Relaxed structures: IrCo2Ni2Al5

One point defect at a time was put into IrCo2Ni2Al5: Ni vacancy (next to 8 Al, 2 Co and 4 Ni); Ir-on-Ni antisite (next to 8 Al, 1 Co, 1 Ir and 4 Ni); Co-on-Ir antisite. The perfect cell has 40 atoms. Its lattice was held, and the atoms relaxed.

IrCo2Ni2Al5 (P4mm), spin-polarized, relaxed in PBEsol:
{"group": "P4mm", "cell": {"a": 2.895, "c": 14.229}, "sites": [["Al", "1a", 0, 0, 0.0013], ["Al", "1a", 0, 0, 0.1941], ["Al", "1a", 0, 0, 0.3919], ["Al", "1a", 0, 0, 0.6101], ["Al", "1a", 0, 0, 0.8026], ["Co", "1b", 0.5, 0.5, 0.0976], ["Co", "1b", 0.5, 0.5, 0.7066], ["Ir", "1b", 0.5, 0.5, 0.5001], ["Ni", "1b", 0.5, 0.5, 0.2942], ["Ni", "1b", 0.5, 0.5, 0.9014]]}

A neutral Ni vacancy (next to 8 Al, 2 Co and 4 Ni) in IrCo2Ni2Al5 (P4mm), 40-atom cell, spin-polarized, relaxed in r2SCAN:
{"group": "I4mm", "cell": {"a": 5.803, "c": 28.526}, "sites": [["Al", "8c", 0.2454, 0.2454, 0.3483], ["Al", "8c", 0.2457, 0.2457, 0.2499], ["Al", "8c", 0.2486, 0.2486, 0.6534], ["Al", "8c", 0.2492, 0.2492, 0.9447], ["Al", "8c", 0.2499, 0.2499, 0.5538], ["Co", "2a", 0, 0, 0.199], ["Co", "2a", 0, 0, 0.3985], ["Co", "2a", 0, 0, 0.7018], ["Co", "2a", 0, 0, 0.8961], ["Co", "4b", 0, 0.5, 0.2018], ["Co", "4b", 0, 0.5, 0.396], ["Ir", "2a", 0, 0, 0.0002], ["Ir", "2a", 0, 0, 0.5003], ["Ir", "4b", 0, 0.5, 0], ["Ni", "2a", 0, 0, 0.1026], ["Ni", "2a", 0, 0, 0.6026], ["Ni", "2a", 0, 0, 0.7994], ["Ni", "4b", 0, 0.5, 0.1029], ["Ni", "4b", 0, 0.5, 0.2993]]}

A neutral Ni vacancy (next to 8 Al, 2 Co and 4 Ni) in IrCo2Ni2Al5 (P4mm), 40-atom cell, spin-polarized, relaxed in PBEsol:
{"group": "I4mm", "cell": {"a": 5.791, "c": 28.459}, "sites": [["Al", "8c", 0.2435, 0.2435, 0.3477], ["Al", "8c", 0.2437, 0.2437, 0.2502], ["Al", "8c", 0.2482, 0.2482, 0.6533], ["Al", "8c", 0.2489, 0.2489, 0.9447], ["Al", "8c", 0.2497, 0.2497, 0.5541], ["Co", "2a", 0, 0, 0.1985], ["Co", "2a", 0, 0, 0.3988], ["Co", "2a", 0, 0, 0.7025], ["Co", "2a", 0, 0, 0.8956], ["Co", "4b", 0, 0.5, 0.2022], ["Co", "4b", 0, 0.5, 0.3958], ["Ir", "2a", 0, 0, 0.0001], ["Ir", "2a", 0, 0, 0.5002], ["Ir", "4b", 0, 0.5, 0.4998], ["Ni", "2a", 0, 0, 0.1025], ["Ni", "2a", 0, 0, 0.603], ["Ni", "2a", 0, 0, 0.7994], ["Ni", "4b", 0, 0.5, 0.1031], ["Ni", "4b", 0, 0.5, 0.2992]]}

A neutral Ir-on-Ni antisite (next to 8 Al, 1 Co, 1 Ir and 4 Ni) in IrCo2Ni2Al5 (P4mm), 40-atom cell, spin-polarized, relaxed in r2SCAN:
{"group": "I4mm", "cell": {"a": 5.803, "c": 28.526}, "sites": [["Al", "8c", 0.2466, 0.2466, 0.1544], ["Al", "8c", 0.247, 0.247, 0.0526], ["Al", "8c", 0.2496, 0.2496, 0.7499], ["Al", "8c", 0.2496, 0.2496, 0.4443], ["Al", "8c", 0.2499, 0.2499, 0.8489], ["Co", "2a", 0, 0, 0.2022], ["Co", "2a", 0, 0, 0.3965], ["Co", "2a", 0, 0, 0.7018], ["Co", "2a", 0, 0, 0.8965], ["Co", "4b", 0, 0.5, 0.2021], ["Co", "4b", 0, 0.5, 0.3965], ["Ir", "2a", 0, 0, 0.4988], ["Ir", "2a", 0, 0, 0.6029], ["Ir", "2a", 0, 0, 0.999], ["Ir", "4b", 0, 0.5, 0.4992], ["Ni", "2a", 0, 0, 0.1028], ["Ni", "2a", 0, 0, 0.2997], ["Ni", "2a", 0, 0, 0.7992], ["Ni", "4b", 0, 0.5, 0.1028], ["Ni", "4b", 0, 0.5, 0.2996]]}

A neutral Ir-on-Ni antisite (next to 8 Al, 1 Co, 1 Ir and 4 Ni) in IrCo2Ni2Al5 (P4mm), 40-atom cell, spin-polarized, relaxed in PBEsol:
{"group": "I4mm", "cell": {"a": 5.791, "c": 28.459}, "sites": [["Al", "8c", 0.2457, 0.2457, 0.1543], ["Al", "8c", 0.2464, 0.2464, 0.0529], ["Al", "8c", 0.2495, 0.2495, 0.4442], ["Al", "8c", 0.2496, 0.2496, 0.7501], ["Al", "8c", 0.25, 0.25, 0.3485], ["Co", "2a", 0, 0, 0.2028], ["Co", "2a", 0, 0, 0.3965], ["Co", "2a", 0, 0, 0.7018], ["Co", "2a", 0, 0, 0.8961], ["Co", "4b", 0, 0.5, 0.2024], ["Co", "4b", 0, 0.5, 0.3961], ["Ir", "2a", 0, 0, 0.4989], ["Ir", "2a", 0, 0, 0.6032], ["Ir", "2a", 0, 0, 0.9985], ["Ir", "4b", 0, 0.5, 0.499], ["Ni", "2a", 0, 0, 0.103], ["Ni", "2a", 0, 0, 0.2997], ["Ni", "2a", 0, 0, 0.7991], ["Ni", "4b", 0, 0.5, 0.1031], ["Ni", "4b", 0, 0.5, 0.2996]]}

A neutral Co-on-Ir antisite in IrCo2Ni2Al5 (P4mm), 40-atom cell, spin-polarized, relaxed in r2SCAN:
{"group": "I4mm", "cell": {"a": 5.803, "c": 28.526}, "sites": [["Al", "8c", 0.2453, 0.2453, 0.5526], ["Al", "8c", 0.2456, 0.2456, 0.4461], ["Al", "8c", 0.2495, 0.2495, 0.8496], ["Al", "8c", 0.2496, 0.2496, 0.1527], ["Al", "8c", 0.25, 0.25, 0.2491], ["Co", "2a", 0, 0, 0.2008], ["Co", "2a", 0, 0, 0.3967], ["Co", "2a", 0, 0, 0.5002], ["Co", "2a", 0, 0, 0.7009], ["Co", "2a", 0, 0, 0.8979], ["Co", "4b", 0, 0.5, 0.2008], ["Co", "4b", 0, 0.5, 0.3974], ["Ir", "2a", 0, 0, 0.0002], ["Ir", "4b", 0, 0.5, 0.0001], ["Ni", "2a", 0, 0, 0.1016], ["Ni", "2a", 0, 0, 0.2993], ["Ni", "2a", 0, 0, 0.6028], ["Ni", "2a", 0, 0, 0.7995], ["Ni", "4b", 0, 0.5, 0.1022], ["Ni", "4b", 0, 0.5, 0.2995]]}

A neutral Co-on-Ir antisite in IrCo2Ni2Al5 (P4mm), 40-atom cell, spin-polarized, relaxed in PBEsol:
{"group": "I4mm", "cell": {"a": 5.791, "c": 28.459}, "sites": [["Al", "8c", 0.2451, 0.2451, 0.5529], ["Al", "8c", 0.2458, 0.2458, 0.4461], ["Al", "8c", 0.2494, 0.2494, 0.8492], ["Al", "8c", 0.2496, 0.2496, 0.1525], ["Al", "8c", 0.25, 0.25, 0.2493], ["Co", "2a", 0, 0, 0.2009], ["Co", "2a", 0, 0, 0.3968], ["Co", "2a", 0, 0, 0.4997], ["Co", "2a", 0, 0, 0.7011], ["Co", "2a", 0, 0, 0.8977], ["Co", "4b", 0, 0.5, 0.201], ["Co", "4b", 0, 0.5, 0.3974], ["Ir", "2a", 0, 0, 0.0001], ["Ir", "4b", 0, 0.5, 0.4999], ["Ni", "2a", 0, 0, 0.1016], ["Ni", "2a", 0, 0, 0.2994], ["Ni", "2a", 0, 0, 0.603], ["Ni", "2a", 0, 0, 0.7995], ["Ni", "4b", 0, 0.5, 0.1022], ["Ni", "4b", 0, 0.5, 0.2995]]}
